Relaxed structures: TiSn3S4Te4

In TiSn3S4Te4, every Ti atom was replaced by V, Zr or Hf. Each began in the structure of TiSn3S4Te4, and the atoms and the lattice relaxed within its symmetry.

TiSn3S4Te4 (C2), relaxed in PBEsol (GPAW):
{"group": "C2", "cell": {"a": 12.855, "b": 7.692, "c": 7.475, "beta": 120.55}, "sites": [["S", "4c", 0.0154, 0.6154, 0.2755], ["S", "4c", 0.2163, 0.3805, 0.7041], ["Sn", "2a", 0, 0.3951, 0], ["Sn", "4c", 0.2469, 0.1194, 0.5008], ["Te", "4c", 0.0208, 0.1109, 0.7437], ["Te", "4c", 0.2357, 0.8697, 0.787], ["Ti", "2b", 0, 0.4131, 0.5]]}
